Relaxed structures from a DFT study of Sc on La's site in La2O3 (P-3m1)

They can include metastable forms and reference structures, such as a clean host or a free molecule. Learned potentials proposed many of the starting structures, and made any amorphous part.

A periodic cell (La23O36Sc), relaxed in r2SCAN:
60
Lattice="7.8705 0 -6.1266 -3.9353 6.8161 -6.1266 3.9353 6.8161 6.1266" pbc="T T T"
O 5.904 5.696 -8.356
O 1.911 5.709 -8.314
O 3.928 8.984 -8.312
La 3.925 4.541 -7.646
La 5.876 7.913 -7.573
La 1.937 7.958 -7.591
O 5.691 3.487 -6.269
O 5.829 10.15 -6.175
O 2.02 10.191 -6.157
O 1.975 3.428 -6.126
O 7.874 6.678 -6.074
O 3.939 6.782 -6.14
O -0.053 6.887 -6.045
O 7.855 0.405 -5.919
La 3.94 2.278 -4.611
La 5.942 5.568 -4.628
La -1.983 5.746 -4.621
La 1.978 5.67 -4.608
La -0.031 9.071 -4.6
La 3.943 9.072 -4.595
La 7.882 9.054 -4.618
La 5.859 12.58 -4.596
Sc 7.866 2.061 -4.301
O 7.899 4.171 -4.072
O 7.836 11.383 -4.06
O -0.029 4.56 -3.989
O 5.912 7.895 -3.985
O 6.01 1.235 -3.931
O 3.942 4.552 -3.929
O -2.083 8.048 -3.918
O 1.971 7.958 -3.941
O 3.915 11.367 -3.927
O 3.942 2.241 -2.192
O -0.029 2.311 -2.204
O 6.018 5.642 -2.206
O 1.947 5.678 -2.187
O 3.961 9.071 -2.153
O 7.857 9.072 -2.227
O 9.828 5.657 -2.119
O -0.006 9.039 -2.127
O 1.917 12.522 -2.066
La 7.892 4.429 -1.514
La -0.016 4.544 -1.491
La 3.943 4.529 -1.492
La 1.995 7.921 -1.493
La 5.926 7.909 -1.53
La 9.856 8 -1.458
La -0.007 11.275 -1.486
La 3.913 11.348 -1.491
La 1.929 1.223 -1.434
O 2.2 3.465 -0.1
O 3.979 6.751 -0.014
O 1.961 10.175 -0.04
O 7.898 6.879 0.098
La 1.943 5.586 1.534
La 3.923 9.089 1.507
La 5.891 5.706 1.561
O 3.946 4.516 2.241
O 1.968 7.899 2.151
O 5.879 7.961 2.191

A periodic cell (La23O36Sc, charge +2), relaxed in r2SCAN:
60
Lattice="7.8705 0 -6.1266 -3.9353 6.8161 -6.1266 3.9353 6.8161 6.1266" pbc="T T T"
O 1.924 5.709 -8.268
O 5.888 5.703 -8.268
La 3.861 4.615 -7.652
La 5.738 8.013 -7.735
La 1.888 8.044 -7.607
O 3.86 7.169 -6.358
O 1.997 3.427 -6.176
O 0.008 6.984 -6.161
O 1.981 10.192 -6.177
O 5.798 10.156 -6.174
O 7.743 0.272 -6.02
O 6.354 3.176 -5.971
O 7.956 6.4 -5.893
Sc 7.647 1.976 -4.752
La 3.962 2.281 -4.665
La 1.946 5.717 -4.651
La -2.009 5.726 -4.607
La -0.092 9.058 -4.59
La 3.936 9.055 -4.563
La 7.891 9.076 -4.595
La 6.089 5.579 -4.529
La 5.879 12.551 -4.546
O 4.018 4.632 -4.193
O -0.028 4.604 -4.081
O 5.944 7.889 -3.958
O -2.218 8.019 -4.028
O 3.904 11.37 -3.952
O 7.836 11.382 -3.98
O 6.004 1.162 -3.909
O 1.937 7.981 -3.926
O 7.947 3.82 -3.586
O 7.81 2.707 -2.574
O 0.042 2.297 -2.303
O 3.919 2.341 -2.304
O 1.994 5.682 -2.272
O 6.03 5.684 -2.177
O 9.827 5.671 -2.136
O -0.072 8.963 -2.08
O 3.941 9.058 -2.09
O 7.913 9.164 -2.145
O 1.911 12.54 -2.069
La 1.983 1.23 -1.526
La 0.051 4.523 -1.523
La 3.95 4.571 -1.546
La 1.97 7.919 -1.515
La 5.964 7.982 -1.512
La 9.913 7.975 -1.55
La -0.023 11.275 -1.464
La 3.889 11.362 -1.487
La 7.9 4.687 -1.175
O 2.142 3.511 -0.117
O 7.929 6.869 0.029
O 1.885 10.213 -0.027
O 3.888 6.652 0.081
La 2.045 5.615 1.53
La 3.939 9.103 1.458
La 5.834 5.688 1.607
O 1.971 7.932 2.115
O 5.928 7.964 2.108
O 3.967 4.454 2.296

A periodic cell (La23O36Sc, charge -2), relaxed in r2SCAN:
60
Lattice="7.8705 0 -6.1266 -3.9353 6.8161 -6.1266 3.9353 6.8161 6.1266" pbc="T T T"
O 6.047 5.699 -8.31
O 1.809 5.635 -8.224
O 3.874 9.201 -8.191
La 3.97 4.644 -7.717
La 1.995 7.892 -7.654
La 5.79 7.921 -7.654
O 5.69 3.562 -6.278
O 3.93 6.802 -6.154
O 5.876 10.213 -6.151
O -0.091 6.879 -6.064
O 7.809 13.512 -6.14
O 7.914 6.666 -6.034
La 3.89 2.298 -4.653
La 5.929 5.574 -4.649
La 1.912 5.667 -4.639
La -2.088 5.826 -4.554
La 7.866 9.015 -4.634
La -0.004 9.125 -4.628
La 3.941 9.103 -4.642
La 6.019 12.604 -4.521
Sc 7.83 2.111 -4.085
O 5.934 1.362 -4.045
O 7.871 4.243 -4.023
O -0.048 4.531 -3.981
O 3.901 4.557 -3.973
O 5.885 7.902 -4.012
O 1.97 7.959 -4.003
O -2.063 8.206 -4.041
O 7.894 11.23 -4.025
O 3.932 11.374 -3.968
O 3.947 2.238 -2.201
O 1.94 5.691 -2.235
O 5.964 5.678 -2.223
O 9.782 5.686 -2.17
O -0.037 9.031 -2.155
O 3.929 9.055 -2.221
O 7.841 9.061 -2.209
O -0.007 2.258 -2.13
O 1.936 12.509 -2.127
La 1.978 1.165 -1.455
La 0.018 4.513 -1.478
La 3.934 4.543 -1.528
La 1.957 7.944 -1.536
La 5.9 7.941 -1.537
La 9.823 7.985 -1.459
La -0.04 11.341 -1.458
La 3.861 11.312 -1.491
La 7.875 4.589 -1.43
O 2.203 3.55 -0.142
O 1.954 10.098 -0.095
O 5.871 3.484 0.046
O 3.959 6.79 -0.033
O 7.858 6.888 0.006
O 5.816 10.176 0.037
La 1.913 5.598 1.52
La 5.889 5.68 1.548
La 3.917 9.087 1.517
O 3.923 4.563 2.242
O 1.974 7.909 2.192
O 5.872 7.953 2.212

A periodic cell (La23O36Sc, charge -2), relaxed in r2SCAN:
60
Lattice="7.8705 0 -6.1266 -3.9353 6.8161 -6.1266 3.9353 6.8161 6.1266" pbc="T T T"
O 6.059 5.689 -8.306
O 1.829 5.636 -8.227
O 3.893 9.181 -8.223
La 3.979 4.641 -7.721
La 2.007 7.908 -7.657
La 5.802 7.922 -7.656
O 5.709 3.54 -6.281
O 3.946 6.802 -6.164
O 5.875 10.196 -6.154
O -0.055 6.887 -6.057
O 7.835 0.093 -6.03
La 3.894 2.305 -4.637
La 5.958 5.559 -4.643
La 1.933 5.675 -4.634
La -2.054 5.829 -4.553
La 7.885 9.008 -4.63
La 0.022 9.121 -4.62
La 3.968 9.109 -4.625
La 6.005 12.611 -4.522
Sc 7.847 2.017 -4.148
O 7.897 11.25 -4.064
O 5.917 1.344 -4.016
O 7.9 4.238 -4.037
O -0.022 4.535 -3.987
O 3.922 4.566 -3.969
O 5.905 7.892 -4.011
O 1.994 7.964 -3.99
O -2.013 8.19 -4.011
O 3.931 11.383 -3.943
O 3.954 2.255 -2.185
O 1.964 5.69 -2.229
O 5.989 5.671 -2.221
O 3.95 9.064 -2.204
O 7.854 9.077 -2.213
O 0.004 2.277 -2.141
O 9.826 5.687 -2.121
O -0.008 9.045 -2.137
O 1.929 12.514 -2.073
La 0.041 4.521 -1.474
La 3.954 4.548 -1.526
La 1.982 7.937 -1.527
La 5.922 7.941 -1.542
La 3.877 11.321 -1.474
La 1.981 1.188 -1.431
La 7.897 4.56 -1.449
La 9.842 8.01 -1.442
La -0.021 11.309 -1.449
O 2.218 3.54 -0.136
O 1.971 10.085 -0.081
O 3.979 6.788 -0.028
O 7.849 6.904 0.017
O 5.835 10.175 0.045
O 5.913 3.486 0.051
O 0.077 6.668 0.097
La 1.94 5.585 1.549
La 3.922 9.085 1.532
La 5.903 5.695 1.571
O 1.985 7.898 2.201
O 5.882 7.956 2.228
O 3.951 4.553 2.262

A periodic cell (La23O36Sc, charge -2), relaxed in r2SCAN:
60
Lattice="7.8705 0 -6.1266 -3.9353 6.8161 -6.1266 3.9353 6.8161 6.1266" pbc="T T T"
O 1.926 5.737 -8.374
O 5.894 5.686 -8.333
O 3.874 9.001 -8.29
La 3.915 4.546 -7.669
La 5.902 8.007 -7.697
La 1.948 7.959 -7.647
O 5.659 3.558 -6.288
O 1.957 3.455 -6.175
O 2.032 10.197 -6.202
O 5.907 10.2 -6.208
O -0.079 6.709 -6.125
O 7.824 6.722 -6.074
O 3.846 6.801 -6.113
La -1.992 5.6 -4.658
La 5.847 5.688 -4.657
La 3.889 9.08 -4.652
La 7.876 9.056 -4.663
La 5.968 12.607 -4.669
La 4.012 2.275 -4.592
La 1.942 5.656 -4.587
La -0.154 9.091 -4.555
Sc 8.223 2.449 -4.253
O 6.086 1.28 -4.061
O 7.67 4.419 -4.003
O -2.113 7.831 -4.027
O 1.938 7.911 -3.955
O 5.867 7.959 -4.001
O 7.837 11.326 -3.989
O 3.987 11.371 -4.043
O 0.001 4.508 -3.915
O 3.915 4.549 -3.882
O 7.854 9.07 -2.25
O -0.028 2.247 -2.177
O 5.924 5.689 -2.171
O 9.744 5.801 -2.197
O 0.103 8.976 -2.152
O 3.926 9.098 -2.223
O 1.969 12.461 -2.244
O 3.895 2.273 -2.095
O 1.966 5.604 -2.062
La 7.936 4.443 -1.562
La -0.124 11.328 -1.631
La 3.934 11.371 -1.567
La 1.886 1.076 -1.458
La 4.016 4.564 -1.473
La 2.016 7.903 -1.489
La 5.896 7.965 -1.537
La 9.82 7.99 -1.484
La -0.083 4.501 -1.449
O -0.008 13.366 -0.189
O 4.053 6.876 -0.104
O 2.022 10.161 0.034
O 7.912 6.95 0.064
O 1.677 3.222 0.203
La 5.965 5.723 1.469
La 3.921 9.067 1.509
La 1.856 5.522 1.556
O 4.002 4.594 1.991
O 1.965 7.916 2.124
O 5.923 7.981 2.189

A periodic cell (La23O36Sc, charge -1, atomic moments summing to 0.5 μB), relaxed in r2SCAN:
60
Lattice="7.8705 0 -6.1266 -3.9353 6.8161 -6.1266 3.9353 6.8161 6.1266" pbc="T T T"
O 1.946 5.714 -8.361
O 5.926 5.7 -8.358
O 3.953 9.013 -8.339
La 3.955 4.554 -7.658
La 5.903 7.924 -7.587
La 1.975 7.955 -7.628
O 5.734 3.484 -6.285
O 3.916 6.819 -6.19
O 5.863 10.153 -6.181
O 1.999 3.471 -6.125
O -0.016 6.861 -6.074
O 1.991 10.153 -6.132
O 7.91 0.236 -5.974
La 3.985 2.288 -4.643
La 6.016 5.584 -4.585
La -1.958 5.721 -4.629
La 1.991 5.665 -4.61
La 7.892 8.985 -4.593
La -0.008 9.067 -4.604
La 3.94 9.09 -4.63
La 5.927 12.548 -4.643
Sc 7.909 2.061 -4.307
O 7.929 4.118 -4.131
O 7.878 11.354 -4.067
O 6.054 1.225 -3.99
O 3.957 4.543 -3.957
O -0.001 4.553 -3.977
O 5.86 7.904 -4.01
O 3.942 11.376 -3.975
O 1.988 7.948 -3.939
O -2.061 8.027 -3.94
O 3.967 2.219 -2.232
O 0.006 2.284 -2.212
O 5.928 5.57 -2.161
O 1.958 5.665 -2.182
O 3.99 9.076 -2.174
O 7.863 9.121 -2.22
O 9.953 5.625 -2.103
O 0.022 9.031 -2.139
O 1.967 12.505 -2.13
La 7.931 4.506 -1.574
La 5.972 7.863 -1.583
La 1.951 1.19 -1.47
La -0.006 4.514 -1.485
La 3.923 4.498 -1.497
La 2.029 7.914 -1.5
La 9.846 7.964 -1.524
La 0.057 11.269 -1.488
La 3.954 11.347 -1.533
O 2.167 3.381 -0.136
O 2.027 10.192 -0.066
O 0.018 6.713 0.007
O 3.987 6.771 -0.039
O 7.935 6.842 0.007
La 5.9 5.692 1.521
La 3.979 9.099 1.477
La 1.93 5.626 1.561
O 2.058 7.937 2.123
O 5.93 7.953 2.139
O 3.969 4.51 2.203

A periodic cell (La23O36Sc, charge +2), relaxed in HSE06:
60
Lattice="7.8705 0 -6.1266 -3.9353 6.8161 -6.1266 3.9353 6.8161 6.1266" pbc="T T T"
O 5.923 5.695 -8.38
O 1.882 5.755 -8.391
O 3.922 9.036 -8.364
La 3.907 4.59 -7.707
La 5.881 7.877 -7.598
La 2.005 7.924 -7.469
O 5.646 3.589 -6.295
O 3.915 6.812 -6.21
O 1.985 10.136 -6.157
O 2.031 3.464 -6.091
O 7.823 6.721 -6.118
O 0.051 6.892 -6.093
O 5.781 10.232 -6.084
O 7.205 0.75 -5.517
La 3.914 2.364 -4.763
La 1.984 5.643 -4.554
La 5.95 5.598 -4.634
La -1.893 5.659 -4.585
La 0.005 9.062 -4.599
La 7.842 9.07 -4.641
La 5.758 12.395 -4.619
La 3.918 9.071 -4.546
O 6.28 1.21 -4.424
Sc 8.083 2.29 -4.227
O 7.985 4.298 -4.058
O 7.851 11.425 -4.137
O 5.884 7.899 -3.994
O -2.066 8.02 -3.997
O -0.012 4.52 -3.942
O 3.951 4.56 -3.935
O 1.978 7.923 -3.909
O 3.814 11.347 -3.875
O 4.139 2.188 -2.377
O 7.813 9.114 -2.251
O 6.002 5.639 -2.211
O 0.01 2.229 -2.146
O 1.967 5.634 -2.132
O 9.881 5.702 -2.088
O -0.027 9.021 -2.116
O 3.95 9.072 -2.11
O 1.854 12.598 -1.963
La 2.127 1.288 -1.584
La 5.905 7.903 -1.559
La 9.768 8.043 -1.551
La -0.015 4.511 -1.468
La 3.992 4.5 -1.529
La 7.894 4.507 -1.504
La 1.981 7.893 -1.492
La -0.001 11.227 -1.53
La 3.886 11.365 -1.472
O 2.247 3.339 -0.124
O 3.974 6.728 0.044
O 7.849 6.808 0.048
O 1.992 10.219 -0.012
La 2.018 5.653 1.531
La 3.923 9.072 1.52
La 5.855 5.742 1.555
O 1.941 7.931 2.129
O 3.959 4.505 2.24
O 5.929 8.006 2.151

A periodic cell (La23O36Sc, charge +1, net moment 1 μB), relaxed in HSE06:
60
Lattice="7.8705 0 -6.1266 -3.9353 6.8161 -6.1266 3.9353 6.8161 6.1266" pbc="T T T"
O 5.912 5.712 -8.357
O 1.883 5.719 -8.345
O 3.944 9.044 -8.319
La 3.911 4.565 -7.677
La 1.991 7.944 -7.598
La 5.881 7.913 -7.589
O 5.671 3.541 -6.302
O 3.899 6.818 -6.195
O 1.997 10.167 -6.165
O 2.002 3.443 -6.113
O 7.865 6.708 -6.092
O -0.008 6.906 -6.081
O 5.823 10.229 -6.133
O 7.642 0.474 -5.807
La 3.962 2.31 -4.689
La 5.954 5.594 -4.626
La -1.95 5.715 -4.583
La 1.981 5.665 -4.59
La -0.01 9.066 -4.609
La 3.916 9.08 -4.576
La 7.867 9.07 -4.621
La 5.814 12.481 -4.59
Sc 7.962 2.183 -4.228
O 6.154 1.216 -4.134
O 7.937 4.234 -4.074
O 7.85 11.401 -4.067
O -0.03 4.556 -3.972
O 5.888 7.909 -4.005
O 3.955 4.561 -3.949
O 1.972 7.944 -3.925
O -2.079 8.047 -3.949
O 3.848 11.368 -3.9
O 4.036 2.229 -2.289
O -0.002 2.285 -2.181
O 1.962 5.657 -2.171
O 6.01 5.655 -2.218
O 7.833 9.093 -2.238
O 9.845 5.688 -2.126
O -0.018 9.032 -2.127
O 3.948 9.08 -2.139
O 1.867 12.575 -2.009
La 5.908 7.92 -1.555
La 2.047 1.279 -1.529
La -0.012 4.538 -1.488
La 3.972 4.529 -1.525
La 7.894 4.496 -1.503
La 1.988 7.91 -1.505
La 9.81 8.033 -1.508
La -0.019 11.249 -1.523
La 3.879 11.361 -1.481
O 2.237 3.397 -0.137
O 3.977 6.741 0.008
O 1.963 10.196 -0.029
O 7.873 6.846 0.06
La 1.977 5.63 1.532
La 3.932 9.094 1.517
La 5.861 5.736 1.565
O 1.962 7.926 2.144
O 3.948 4.512 2.23
O 5.917 7.992 2.172

A periodic cell (La23O36Sc), relaxed in HSE06:
60
Lattice="7.8705 0 -6.1266 -3.9353 6.8161 -6.1266 3.9353 6.8161 6.1266" pbc="T T T"
O 5.921 5.735 -8.351
O 1.936 5.742 -8.307
O 3.937 9.088 -8.245
La 3.95 4.542 -7.639
La 5.9 7.931 -7.591
La 1.953 7.965 -7.591
O 5.746 3.543 -6.252
O 1.98 3.423 -6.147
O 7.847 6.731 -6.081
O 3.95 6.822 -6.137
O -0.058 6.879 -6.081
O 1.967 10.208 -6.138
O 5.891 10.233 -6.136
La 3.981 2.285 -4.627
La 5.924 5.624 -4.608
La -2 5.71 -4.626
La 1.954 5.674 -4.592
La -0.055 9.098 -4.608
La 3.936 9.088 -4.604
La 7.883 9.076 -4.592
La 5.942 12.54 -4.608
Sc 7.872 2.272 -4.125
O 6.124 1.27 -4.009
O 7.879 4.287 -4.008
O -0.024 4.542 -3.975
O 5.9 7.931 -3.972
O 1.954 7.964 -3.972
O -2.192 8.074 -4.009
O 3.954 11.365 -3.972
O 3.93 4.548 -3.945
O 7.871 11.351 -3.946
O 3.977 2.231 -2.225
O 0.001 2.271 -2.165
O 1.944 5.697 -2.189
O 5.974 5.677 -2.179
O 9.784 5.665 -2.224
O -0.037 9.029 -2.18
O 3.937 9.089 -2.175
O 7.87 9.059 -2.188
O 1.995 12.511 -2.189
La 1.967 1.162 -1.498
La -0.019 4.529 -1.498
La 3.928 4.535 -1.512
La 7.891 4.55 -1.464
La 9.862 7.941 -1.499
La 1.967 7.951 -1.534
La 5.906 7.951 -1.533
La -0.002 11.372 -1.511
La 3.935 11.364 -1.533
O 2.163 3.479 -0.123
O -0.035 13.427 -0.124
O 3.945 6.8 -0.021
O 7.956 6.836 0.045
O 1.95 10.224 -0.019
La 1.959 5.636 1.501
La 5.907 5.696 1.534
La 3.937 9.087 1.512
O 3.944 4.546 2.182
O 1.981 7.929 2.151
O 5.918 7.974 2.152

A periodic cell (La23O36Sc, charge -1, net moment 1 μB), relaxed in HSE06:
60
Lattice="7.8705 0 -6.1266 -3.9353 6.8161 -6.1266 3.9353 6.8161 6.1266" pbc="T T T"
O 1.936 5.747 -8.335
O 5.918 5.742 -8.336
O 3.934 9.102 -8.25
La 3.949 4.577 -7.625
La 5.906 7.946 -7.577
La 1.954 7.968 -7.603
O 5.741 3.564 -6.237
O 3.911 6.849 -6.163
O 1.973 3.474 -6.121
O 7.837 6.765 -6.11
O -0.046 6.873 -6.093
O 1.914 10.171 -6.103
O 5.904 10.229 -6.126
La 3.992 2.306 -4.639
La 5.972 5.643 -4.561
La -2 5.704 -4.614
La 1.954 5.674 -4.58
La 7.865 9.017 -4.554
La -0.051 9.101 -4.604
La 3.905 9.107 -4.622
La 5.959 12.518 -4.632
Sc 7.886 2.238 -4.132
O 6.122 1.258 -4.024
O 7.893 4.234 -4.04
O -0.022 4.55 -3.95
O 5.826 7.956 -3.982
O -2.172 8.057 -3.978
O 3.946 11.379 -3.995
O 3.924 4.55 -3.944
O 1.95 7.956 -3.95
O 7.88 11.343 -3.948
O 3.972 2.221 -2.242
O -0.005 2.261 -2.162
O 9.899 5.626 -2.188
O 1.931 5.687 -2.164
O -0.023 9.033 -2.172
O 3.945 9.098 -2.178
O 7.855 9.136 -2.163
O 2.002 12.512 -2.21
O 5.871 5.615 -2.13
La 5.938 7.911 -1.57
La 1.957 1.16 -1.501
La -0.035 4.513 -1.476
La 3.892 4.509 -1.495
La 7.904 4.619 -1.531
La 1.985 7.947 -1.518
La 9.811 7.92 -1.546
La 0.04 11.35 -1.497
La 3.943 11.364 -1.547
O 2.134 3.411 -0.129
O 0.024 13.417 -0.077
O 3.934 6.82 -0.018
O 7.956 6.825 -0.006
O 1.999 10.235 -0.042
La 1.915 5.675 1.546
La 5.888 5.695 1.514
La 3.962 9.106 1.495
O 2.036 7.972 2.144
O 5.93 7.973 2.13
O 3.941 4.543 2.168

A periodic cell (La23O36Sc, charge -2), relaxed in HSE06:
60
Lattice="7.8705 0 -6.1266 -3.9353 6.8161 -6.1266 3.9353 6.8161 6.1266" pbc="T T T"
O 5.944 5.734 -8.384
O 3.92 9.072 -8.253
O 2.115 5.665 -8.22
La 1.832 7.929 -7.701
La 4.023 4.509 -7.608
La 5.896 7.931 -7.617
O 5.891 3.556 -6.275
O 5.892 10.122 -6.197
O 4.076 6.769 -6.071
O 7.85 6.75 -6.086
O -0.045 6.876 -6.148
La -2.04 5.708 -4.651
La -0.044 9.143 -4.652
La 3.95 2.182 -4.554
La 1.972 5.644 -4.631
La 5.92 5.631 -4.595
La 3.938 9.023 -4.638
La 7.886 9.077 -4.567
La 5.878 12.605 -4.53
O 6.183 1.34 -4.076
Sc 7.905 2.324 -4.136
O -0.035 4.558 -4.018
O 3.942 4.553 -3.96
O 1.943 7.942 -4.022
O -2.18 8.079 -4.045
O 4.003 11.24 -4.016
O 7.881 4.333 -3.946
O 5.918 7.932 -3.924
O 7.877 11.336 -3.933
O 0.022 2.271 -2.174
O 3.916 2.418 -2.158
O 1.934 5.712 -2.233
O 5.961 5.701 -2.153
O 9.767 5.659 -2.186
O -0.04 9.014 -2.238
O 3.916 9.096 -2.191
O 7.899 9.045 -2.137
O 1.892 12.406 -2.141
La 2.047 1.08 -1.589
La 1.964 7.963 -1.562
La 3.977 11.466 -1.604
La 0 4.512 -1.503
La 3.923 4.618 -1.487
La 9.912 7.934 -1.451
La 5.893 7.989 -1.501
La -0.058 11.331 -1.49
La 7.861 4.54 -1.434
O 3.864 6.872 -0.072
O -0.065 13.396 -0.106
O 5.885 3.425 0.006
O 2.117 3.599 -0.035
O 7.918 6.805 0.029
O 1.859 10.163 0.035
O 5.9 10.213 -0.015
La 1.961 5.644 1.526
La 3.883 9.107 1.478
La 6.019 5.715 1.598
O 5.801 8.005 2.117
O 3.938 4.563 2.18
O 1.97 7.929 2.204

A periodic cell (La23O36Sc, charge +1, net moment 1 μB), relaxed in HSE06:
60
Lattice="7.8705 0 -6.1266 -3.9353 6.8161 -6.1266 3.9353 6.8161 6.1266" pbc="T T T"
O 1.898 5.736 -8.323
O 5.935 5.716 -8.349
O 3.946 9.105 -8.253
La 3.929 4.559 -7.651
La 5.88 7.897 -7.585
La 1.991 7.951 -7.582
O 5.734 3.534 -6.276
O 1.983 3.435 -6.151
O 3.934 6.825 -6.178
O 7.847 6.747 -6.094
O -0.026 6.871 -6.094
O 1.958 10.196 -6.128
O 5.886 10.255 -6.12
La 4.013 2.29 -4.667
La 5.94 5.633 -4.608
La -1.948 5.666 -4.592
La 1.972 5.654 -4.587
La -0.049 9.067 -4.636
La 3.906 9.084 -4.582
La 7.859 9.09 -4.61
La 5.853 12.48 -4.578
O 6.219 1.222 -4.151
Sc 7.911 2.306 -4.118
O 7.91 4.327 -4.001
O -0.008 4.522 -3.96
O 3.954 4.546 -3.958
O 1.948 7.943 -3.957
O 5.88 7.936 -3.981
O -2.205 8.038 -4.045
O 7.857 11.387 -3.977
O 3.891 11.364 -3.927
O 4.049 2.227 -2.274
O 0.008 2.251 -2.162
O 1.961 5.672 -2.177
O 5.979 5.685 -2.184
O 9.841 5.695 -2.171
O -0.057 9.015 -2.184
O 3.915 9.083 -2.151
O 7.844 9.081 -2.208
O 1.904 12.54 -2.111
La 2.044 1.226 -1.534
La -0.002 4.51 -1.472
La 3.959 4.529 -1.52
La 7.898 4.578 -1.458
La 1.959 7.915 -1.524
La 5.89 7.958 -1.532
La 9.808 8.008 -1.529
La -0.023 11.253 -1.543
La 3.895 11.363 -1.495
O 2.184 3.437 -0.144
O 0.014 13.542 -0.092
O 3.948 6.777 0.026
O 7.925 6.822 0.035
O 1.924 10.226 -0.024
La 1.979 5.659 1.519
La 3.949 9.072 1.517
La 5.868 5.708 1.554
O 3.931 4.506 2.199
O 1.962 7.948 2.156
O 5.945 7.987 2.152

A periodic cell (La23O36Sc, charge +2), relaxed in DD-RSH-CAM:
60
Lattice="7.8705 0 -6.1266 -3.9353 6.8161 -6.1266 3.9353 6.8161 6.1266" pbc="T T T"
O 5.931 5.692 -8.385
O 1.879 5.754 -8.389
O 3.925 9.029 -8.352
La 3.912 4.589 -7.707
La 5.88 7.866 -7.605
La 2.001 7.924 -7.465
O 5.622 3.603 -6.295
O 3.917 6.817 -6.215
O 1.989 10.129 -6.161
O 2.041 3.466 -6.085
O 7.827 6.708 -6.107
O 0.048 6.902 -6.092
O 5.78 10.242 -6.083
O 7.155 0.789 -5.484
La 3.907 2.375 -4.76
La 5.956 5.595 -4.631
La -1.883 5.653 -4.578
La -0.004 9.059 -4.598
La 7.845 9.072 -4.631
La 5.753 12.399 -4.608
La 1.984 5.644 -4.546
La 3.918 9.071 -4.541
O 6.267 1.221 -4.409
Sc 8.063 2.275 -4.203
O 7.996 4.277 -4.066
O 7.856 11.43 -4.135
O 5.886 7.901 -3.994
O -2.085 8.018 -3.998
O -0.011 4.517 -3.94
O 3.952 4.57 -3.933
O 1.98 7.924 -3.913
O 3.814 11.346 -3.873
O 4.135 2.191 -2.381
O 7.811 9.112 -2.256
O 6.016 5.641 -2.217
O 0.004 2.231 -2.142
O 1.967 5.637 -2.137
O 9.883 5.702 -2.096
O -0.031 9.017 -2.119
O 3.951 9.069 -2.113
O 1.859 12.593 -1.964
La 2.136 1.291 -1.595
La 5.905 7.9 -1.573
La 9.758 8.045 -1.559
La -0.009 4.514 -1.48
La 3.996 4.5 -1.535
La 7.904 4.502 -1.511
La 1.98 7.89 -1.507
La 0.003 11.222 -1.545
La 3.885 11.364 -1.48
O 2.287 3.336 -0.142
O 3.978 6.72 0.042
O 1.994 10.215 -0.014
O 7.854 6.808 0.052
La 2.027 5.654 1.532
La 3.921 9.069 1.529
La 5.853 5.745 1.56
O 1.943 7.932 2.132
O 5.923 8.005 2.15
O 3.961 4.504 2.24

A periodic cell (La23O36Sc, charge +1, net moment 1 μB), relaxed in DD-RSH-CAM:
60
Lattice="7.8705 0 -6.1266 -3.9353 6.8161 -6.1266 3.9353 6.8161 6.1266" pbc="T T T"
O 5.921 5.709 -8.359
O 1.878 5.72 -8.334
O 3.946 9.044 -8.308
La 3.914 4.565 -7.673
La 1.991 7.946 -7.598
La 5.879 7.905 -7.59
O 5.659 3.536 -6.299
O 3.903 6.814 -6.193
O 2.003 10.17 -6.162
O 1.998 3.444 -6.118
O 7.863 6.695 -6.09
O -0.024 6.911 -6.074
O 5.83 10.236 -6.132
O 7.643 0.474 -5.827
La 3.979 2.306 -4.677
La 5.954 5.595 -4.619
La -1.936 5.708 -4.572
La 1.983 5.66 -4.584
La -0.02 9.064 -4.606
La 3.916 9.084 -4.574
La 7.864 9.08 -4.622
La 5.808 12.493 -4.567
Sc 7.942 2.181 -4.201
O 6.152 1.216 -4.092
O 7.934 4.228 -4.069
O 7.852 11.412 -4.065
O -0.025 4.545 -3.97
O 5.89 7.913 -4.008
O 3.957 4.561 -3.95
O 1.973 7.943 -3.93
O -2.098 8.041 -3.947
O 3.846 11.372 -3.898
O 4.035 2.233 -2.286
O -0.003 2.277 -2.185
O 1.96 5.66 -2.174
O 6.016 5.662 -2.22
O 7.831 9.097 -2.249
O 9.846 5.689 -2.141
O -0.023 9.027 -2.13
O 3.945 9.079 -2.143
O 1.862 12.574 -2.011
La 5.911 7.926 -1.563
La 2.06 1.283 -1.541
La -0.01 4.533 -1.496
La 3.974 4.529 -1.529
La 7.896 4.499 -1.502
La 1.984 7.911 -1.517
La 9.797 8.033 -1.537
La -0.023 11.242 -1.536
La 3.877 11.361 -1.486
O 2.256 3.404 -0.147
O 3.981 6.742 0.01
O 1.961 10.201 -0.031
O 7.886 6.847 0.056
La 1.977 5.628 1.529
La 3.937 9.087 1.518
La 5.858 5.736 1.568
O 1.959 7.928 2.139
O 3.946 4.512 2.229
O 5.923 7.992 2.171
